Relaxed structures: PbCd2STe2

In PbCd2STe2, one Cd atom in 8 (next to 4 Te) was replaced by Zn or Hg. All runs used one cell of 24 atoms, in which the atoms and the lattice relaxed.

PbCd2STe2 (P3m1), relaxed in optPBE-vdW (VASP):
{"group": "P3m1", "cell": {"a": 4.751, "c": 11.267}, "sites": [["Cd", "1a", 0, 0, 0.3402], ["Cd", "1b", "1/3", "2/3", 0.6769], ["Pb", "1c", "2/3", "1/3", 0.9736], ["S", "1b", "1/3", "2/3", 0.9067], ["Te", "1a", 0, 0, 0.5957], ["Te", "1c", "2/3", "1/3", 0.2568]]}

Zn substituting for Cd (next to 4 Te) in PbCd2STe2 (P3m1), 1 in 8, relaxed in HSE06 (our DFT code):
{"group": "P3m1", "cell": {"a": 9.268, "c": 11.333}, "sites": [["Cd", "1c", "2/3", "1/3", 0.6764], ["Cd", "3d", 0.0001, 0.5001, 0.3425], ["Cd", "3d", 0.165, 0.33, 0.6725], ["Pb", "1b", "1/3", "2/3", 0.9711], ["Pb", "3d", 0.332, 0.166, 0.9819], ["S", "1c", "2/3", "1/3", 0.9019], ["S", "3d", 0.1641, 0.3281, 0.8986], ["Te", "1a", 0, 0, 0.5827], ["Te", "1b", "1/3", "2/3", 0.253], ["Te", "3d", 0.0002, 0.5001, 0.5935], ["Te", "3d", 0.3187, 0.1593, 0.2671], ["Zn", "1a", 0, 0, 0.3463]]}

Zn substituting for Cd (next to 4 Te) in PbCd2STe2 (P3m1), 1 in 8, relaxed in PBEsol (our DFT code):
{"group": "P3m1", "cell": {"a": 9.183, "c": 11.161}, "sites": [["Cd", "1c", "2/3", "1/3", 0.6765], ["Cd", "3d", 0.0002, 0.5001, 0.3416], ["Cd", "3d", 0.165, 0.3299, 0.6725], ["Pb", "1b", "1/3", "2/3", 0.9695], ["Pb", "3d", 0.3321, 0.166, 0.982], ["S", "1c", "2/3", "1/3", 0.903], ["S", "3d", 0.164, 0.3279, 0.8994], ["Te", "1a", 0, 0, 0.5826], ["Te", "1b", "1/3", "2/3", 0.2521], ["Te", "3d", 0.0003, 0.5001, 0.5936], ["Te", "3d", 0.3177, 0.1588, 0.2676], ["Zn", "1a", 0, 0, 0.3462]]}

Zn substituting for Cd (next to 4 Te) in PbCd2STe2 (P3m1), 1 in 8, relaxed in r2SCAN (our DFT code):
{"group": "P3m1", "cell": {"a": 9.262, "c": 11.301}, "sites": [["Cd", "1c", "2/3", "1/3", 0.6758], ["Cd", "3d", 0.0005, 0.5003, 0.3421], ["Cd", "3d", 0.1647, 0.3294, 0.6726], ["Pb", "1b", "1/3", "2/3", 0.9689], ["Pb", "3d", 0.3323, 0.1662, 0.9824], ["S", "1c", "2/3", "1/3", 0.9016], ["S", "3d", 0.1634, 0.3268, 0.8989], ["Te", "1a", 0, 0, 0.5822], ["Te", "1b", "1/3", "2/3", 0.2509], ["Te", "3d", 0.0007, 0.5003, 0.5938], ["Te", "3d", 0.3174, 0.1587, 0.2682], ["Zn", "1a", 0, 0, 0.3466]]}

Zn substituting for Cd (next to 4 Te) in PbCd2STe2 (P3m1), 1 in 8, relaxed in optPBE-vdW (VASP):
{"group": "P3m1", "cell": {"a": 9.398, "c": 11.354}, "sites": [["Cd", "1c", "2/3", "1/3", 0.6774], ["Cd", "3d", 0.0002, 0.5001, 0.3406], ["Cd", "3d", 0.1649, 0.3298, 0.6734], ["Pb", "1b", "1/3", "2/3", 0.9688], ["Pb", "3d", 0.3322, 0.1661, 0.9812], ["S", "1c", "2/3", "1/3", 0.9055], ["S", "3d", 0.1641, 0.3282, 0.9018], ["Te", "1a", 0, 0, 0.5829], ["Te", "1b", "1/3", "2/3", 0.2504], ["Te", "3d", 0.0003, 0.5002, 0.5942], ["Te", "3d", 0.3179, 0.159, 0.2655], ["Zn", "1a", 0, 0, 0.345]]}

Zn substituting for Cd (next to 4 Te) in PbCd2STe2 (P3m1), 1 in 8, relaxed in r2SCAN+rVV10 (our DFT code):
{"group": "P3m1", "cell": {"a": 9.223, "c": 11.188}, "sites": [["Cd", "1c", "2/3", "1/3", 0.674], ["Cd", "3d", 0.0015, 0.5008, 0.3411], ["Cd", "3d", 0.1645, 0.329, 0.6733], ["Pb", "1b", "1/3", "2/3", 0.9652], ["Pb", "3d", 0.3334, 0.1667, 0.983], ["S", "1c", "2/3", "1/3", 0.9008], ["S", "3d", 0.1625, 0.3251, 0.9007], ["Te", "1a", 0, 0, 0.583], ["Te", "1b", "1/3", "2/3", 0.2474], ["Te", "3d", 0.0017, 0.5008, 0.5939], ["Te", "3d", 0.3172, 0.1586, 0.269], ["Zn", "1a", 0, 0, 0.3467]]}

Hg substituting for Cd (next to 4 Te) in PbCd2STe2 (P3m1), 1 in 8, relaxed in HSE06 (our DFT code):
{"group": "P3m1", "cell": {"a": 9.348, "c": 11.312}, "sites": [["Cd", "1c", "2/3", "1/3", 0.6758], ["Cd", "3d", 0.0003, 0.5001, 0.3431], ["Cd", "3d", 0.1667, 0.3334, 0.6754], ["Hg", "1a", 0, 0, 0.3423], ["Pb", "1b", "1/3", "2/3", 0.9765], ["Pb", "3d", 0.3332, 0.1666, 0.9762], ["S", "1c", "2/3", "1/3", 0.9019], ["S", "3d", 0.1668, 0.3336, 0.9015], ["Te", "1a", 0, 0, 0.5943], ["Te", "1b", "1/3", "2/3", 0.2595], ["Te", "3d", 0.3338, 0.1669, 0.2592], ["Te", "3d", 0.5, 0.0001, 0.5945]]}

Hg substituting for Cd (next to 4 Te) in PbCd2STe2 (P3m1), 1 in 8, relaxed in PBEsol (our DFT code):
{"group": "P3m1", "cell": {"a": 9.281, "c": 11.098}, "sites": [["Cd", "1c", "2/3", "1/3", 0.6761], ["Cd", "3d", 0, 0.5, 0.3418], ["Cd", "3d", 0.1669, 0.3337, 0.6758], ["Hg", "1a", 0, 0, 0.3414], ["Pb", "1b", "1/3", "2/3", 0.9756], ["Pb", "3d", 0.3332, 0.1666, 0.9744], ["S", "1c", "2/3", "1/3", 0.904], ["S", "3d", 0.167, 0.334, 0.9037], ["Te", "1a", 0, 0, 0.5958], ["Te", "1b", "1/3", "2/3", 0.2597], ["Te", "3d", 0.3343, 0.1671, 0.2583], ["Te", "3d", 0.5001, 0.0002, 0.5952]]}

Hg substituting for Cd (next to 4 Te) in PbCd2STe2 (P3m1), 1 in 8, relaxed in r2SCAN (our DFT code):
{"group": "P3m1", "cell": {"a": 9.371, "c": 11.217}, "sites": [["Cd", "1c", "2/3", "1/3", 0.6763], ["Cd", "3d", 0.0001, 0.5001, 0.3421], ["Cd", "3d", 0.1668, 0.3337, 0.6758], ["Hg", "1a", 0, 0, 0.3414], ["Pb", "1b", "1/3", "2/3", 0.9755], ["Pb", "3d", 0.3331, 0.1666, 0.9743], ["S", "1c", "2/3", "1/3", 0.9038], ["S", "3d", 0.167, 0.3341, 0.9034], ["Te", "1a", 0, 0, 0.5959], ["Te", "1b", "1/3", "2/3", 0.2596], ["Te", "3d", 0.3344, 0.1672, 0.2581], ["Te", "3d", 0.5001, 0.0002, 0.5954]]}

Hg substituting for Cd (next to 4 Te) in PbCd2STe2 (P3m1), 1 in 8, relaxed in optPBE-vdW (VASP):
{"group": "P3m1", "cell": {"a": 9.521, "c": 11.231}, "sites": [["Cd", "1c", "2/3", "1/3", 0.6775], ["Cd", "3d", 0.0001, 0.5001, 0.3399], ["Cd", "3d", 0.1669, 0.3338, 0.6774], ["Hg", "1a", 0, 0, 0.339], ["Pb", "1b", "1/3", "2/3", 0.974], ["Pb", "3d", 0.3332, 0.1666, 0.972], ["S", "1c", "2/3", "1/3", 0.908], ["S", "3d", 0.1671, 0.3342, 0.908], ["Te", "1a", 0, 0, 0.5974], ["Te", "1b", "1/3", "2/3", 0.2577], ["Te", "3d", 0.3353, 0.1677, 0.2554], ["Te", "3d", 0.5001, 0.0002, 0.5962]]}
